Relaxed structures: TiNi2

Films of TiNi2 with (10-10) faces were cut to different thicknesses. Each has the bulk's composition, and bare surfaces. The in-plane lattice was held at the bulk's, and all atoms relaxed.

TiNi2 (P63/mmc), relaxed in r2SCAN+rVV10:
{"group": "P6_3/mmc", "cell": {"a": 4.687, "c": 7.644}, "sites": [["Ni", "2a", 0, 0, 0], ["Ni", "6h", 0.1681, 0.3361, 0.75], ["Ti", "4f", "1/3", "2/3", 0.0612]]}

The (10-10) surface of TiNi2 (P63/mmc), 4.1 Å film, relaxed in r2SCAN:
12
Lattice="4.7013 0 0 0 7.6651 0 0 0 15.7311" pbc="T T F"
Ni 2.351 1.916 6.436
Ti 0 0.473 6.685
Ti 0 3.36 6.685
Ni 1.132 5.749 7.304
Ni 3.57 5.749 7.304
Ni 2.351 0 7.866
Ni 2.351 3.833 7.866
Ni 1.132 1.916 8.427
Ni 3.57 1.916 8.427
Ti 0 4.305 9.046
Ti 0 7.192 9.046
Ni 2.351 5.749 9.295

The (10-10) surface of TiNi2 (P63/mmc), 4.1 Å film, relaxed in PBEsol:
12
Lattice="4.6843 0 0 0 7.6254 0 0 0 15.7311" pbc="T T F"
Ni 2.342 1.906 6.441
Ti 0 0.473 6.695
Ti 0 3.34 6.695
Ni 1.128 5.719 7.292
Ni 3.556 5.719 7.292
Ni 2.342 0 7.866
Ni 2.342 3.813 7.866
Ni 1.128 1.906 8.44
Ni 3.556 1.906 8.44
Ti 0 4.286 9.036
Ti 0 7.152 9.036
Ni 2.342 5.719 9.29

The (10-10) surface of TiNi2 (P63/mmc), 4.1 Å film, relaxed in r2SCAN+rVV10:
12
Lattice="4.6869 0 0 0 7.6434 0 0 0 15.7311" pbc="T T F"
Ni 2.343 1.911 6.438
Ti 0 0.47 6.68
Ti 0 3.352 6.68
Ni 1.129 5.733 7.302
Ni 3.558 5.733 7.302
Ni 2.343 0 7.866
Ni 2.343 3.822 7.866
Ni 1.129 1.911 8.429
Ni 3.558 1.911 8.429
Ti 0 4.292 9.051
Ti 0 7.174 9.051
Ni 2.343 5.733 9.294

The (10-10) surface of TiNi2 (P63/mmc), 8.1 Å film, relaxed in r2SCAN:
24
Lattice="4.7013 0 0 0 7.6651 0 0 0 19.7872" pbc="T T F"
Ni 2.351 1.916 6.422
Ti 0 0.442 6.693
Ti 0 3.391 6.693
Ni 1.109 5.749 7.326
Ni 3.592 5.749 7.326
Ni 2.351 3.837 7.817
Ni 2.351 7.661 7.817
Ni 1.16 1.916 8.464
Ni 3.542 1.916 8.464
Ti 0 4.321 9.273
Ni 2.351 5.749 9.296
Ti 0 7.177 9.273
Ti 2.351 0.488 10.514
Ni 0 1.916 10.491
Ti 2.351 3.344 10.514
Ni 1.191 5.749 11.323
Ni 3.51 5.749 11.323
Ni 0 0.004 11.97
Ni 0 3.828 11.97
Ni 1.242 1.916 12.461
Ni 3.46 1.916 12.461
Ti 2.351 4.275 13.094
Ti 2.351 7.223 13.094
Ni 0 5.749 13.365

The (10-10) surface of TiNi2 (P63/mmc), 8.1 Å film, relaxed in PBEsol:
24
Lattice="4.6843 0 0 0 7.6254 0 0 0 19.7872" pbc="T T F"
Ni 2.342 1.906 6.43
Ti 0 0.435 6.717
Ti 0 3.377 6.717
Ni 1.106 5.719 7.324
Ni 3.578 5.719 7.324
Ni 2.342 3.816 7.826
Ni 2.342 7.622 7.826
Ni 1.155 1.906 8.475
Ni 3.529 1.906 8.475
Ti 0 4.298 9.278
Ni 2.342 5.719 9.295
Ti 0 7.14 9.278
Ti 2.342 0.486 10.509
Ni 0 1.906 10.492
Ti 2.342 3.327 10.509
Ni 1.187 5.719 11.312
Ni 3.497 5.719 11.312
Ni 0 0.003 11.961
Ni 0 3.81 11.961
Ni 1.236 1.906 12.463
Ni 3.448 1.906 12.463
Ti 2.342 4.248 13.07
Ti 2.342 7.19 13.07
Ni 0 5.719 13.357

The (10-10) surface of TiNi2 (P63/mmc), 8.1 Å film, relaxed in r2SCAN+rVV10:
24
Lattice="4.6869 0 0 0 7.6434 0 0 0 19.7872" pbc="T T F"
Ni 2.343 1.911 6.43
Ti 0 0.441 6.691
Ti 0 3.381 6.691
Ni 1.107 5.733 7.327
Ni 3.58 5.733 7.327
Ni 2.343 3.826 7.823
Ni 2.343 7.64 7.823
Ni 1.156 1.911 8.471
Ni 3.531 1.911 8.471
Ti 0 4.309 9.275
Ni 2.343 5.733 9.295
Ti 0 7.156 9.275
Ti 2.343 0.487 10.512
Ni 0 1.911 10.492
Ti 2.343 3.334 10.512
Ni 1.188 5.733 11.316
Ni 3.499 5.733 11.316
Ni 0 0.004 11.964
Ni 0 3.818 11.964
Ni 1.237 1.911 12.46
Ni 3.45 1.911 12.46
Ti 2.343 4.263 13.096
Ti 2.343 7.202 13.096
Ni 0 5.733 13.357

The (10-10) surface of TiNi2 (P63/mmc), 12.2 Å film, relaxed in r2SCAN:
36
Lattice="4.7013 0 0 0 7.6651 0 0 0 23.8432" pbc="T T F"
Ni 2.351 1.916 6.434
Ti 0 0.452 6.693
Ti 0 3.38 6.693
Ni 1.113 5.749 7.299
Ni 3.588 5.749 7.299
Ni 2.351 3.835 7.812
Ni 2.351 7.663 7.812
Ni 1.163 1.916 8.489
Ni 3.538 1.916 8.489
Ti 0 4.326 9.258
Ni 2.351 5.749 9.271
Ti 0 7.172 9.258
Ti 2.351 0.46 10.55
Ni 0 1.916 10.517
Ti 2.351 3.372 10.55
Ni 1.194 5.749 11.288
Ni 3.507 5.749 11.288
Ni 0 0 11.922
Ni 0 3.833 11.922
Ni 1.194 1.916 12.555
Ni 3.507 1.916 12.555
Ti 2.351 4.293 13.294
Ni 0 5.749 13.326
Ti 2.351 7.205 13.294
Ti 0 0.493 14.586
Ni 2.351 1.916 14.572
Ti 0 3.339 14.586
Ni 1.163 5.749 15.354
Ni 3.538 5.749 15.354
Ni 2.351 0.002 16.031
Ni 2.351 3.831 16.031
Ni 1.113 1.916 16.544
Ni 3.588 1.916 16.544
Ti 0 4.285 17.151
Ti 0 7.213 17.151
Ni 2.351 5.749 17.409

The (10-10) surface of TiNi2 (P63/mmc), 12.2 Å film, relaxed in PBEsol:
36
Lattice="4.6843 0 0 0 7.6254 0 0 0 23.8432" pbc="T T F"
Ni 2.342 1.906 6.447
Ti 0 0.441 6.726
Ti 0 3.371 6.726
Ni 1.11 5.719 7.303
Ni 3.574 5.719 7.303
Ni 2.342 -0.001 7.827
Ni 2.342 3.813 7.827
Ni 1.158 1.906 8.504
Ni 3.526 1.906 8.504
Ti 0 4.304 9.27
Ni 2.342 5.719 9.276
Ti 0 7.134 9.27
Ni 0 1.906 10.521
Ti 2.342 0.456 10.554
Ti 2.342 3.357 10.554
Ni 1.192 5.719 11.287
Ni 3.493 5.719 11.287
Ni 0 0 11.922
Ni 0 3.813 11.922
Ni 1.192 1.906 12.557
Ni 3.493 1.906 12.557
Ti 2.342 4.268 13.29
Ni 0 5.719 13.322
Ti 2.342 7.17 13.29
Ti 0 0.491 14.573
Ni 2.342 1.906 14.567
Ti 0 3.321 14.573
Ni 1.158 5.719 15.339
Ni 3.526 5.719 15.339
Ni 2.342 0.001 16.017
Ni 2.342 3.812 16.017
Ni 1.11 1.906 16.541
Ni 3.574 1.906 16.541
Ti 0 4.254 17.117
Ti 0 7.184 17.117
Ni 2.342 5.719 17.397

The (10-10) surface of TiNi2 (P63/mmc), 12.2 Å film, relaxed in r2SCAN+rVV10:
36
Lattice="4.6869 0 0 0 7.6434 0 0 0 23.8432" pbc="T T F"
Ni 2.343 1.911 6.448
Ti 0 0.452 6.695
Ti 0 3.369 6.695
Ni 1.11 5.733 7.305
Ni 3.576 5.733 7.305
Ni 2.343 3.824 7.825
Ni 2.343 7.641 7.825
Ni 1.159 1.911 8.501
Ni 3.528 1.911 8.501
Ti 0 4.313 9.263
Ni 2.343 5.733 9.276
Ti 0 7.152 9.263
Ni 0 1.911 10.523
Ti 2.343 0.461 10.553
Ti 2.343 3.361 10.553
Ni 1.191 5.733 11.288
Ni 3.496 5.733 11.288
Ni 0 0 11.922
Ni 0 3.822 11.922
Ni 1.191 1.911 12.556
Ni 3.496 1.911 12.556
Ti 2.343 4.282 13.29
Ni 0 5.733 13.32
Ti 2.343 7.183 13.29
Ti 0 0.492 14.58
Ni 2.343 1.911 14.567
Ti 0 3.33 14.58
Ni 1.159 5.733 15.342
Ni 3.528 5.733 15.342
Ni 2.343 0.002 16.019
Ni 2.343 3.82 16.019
Ni 1.11 1.911 16.538
Ni 3.576 1.911 16.538
Ti 0 4.274 17.149
Ti 0 7.191 17.149
Ni 2.343 5.733 17.396
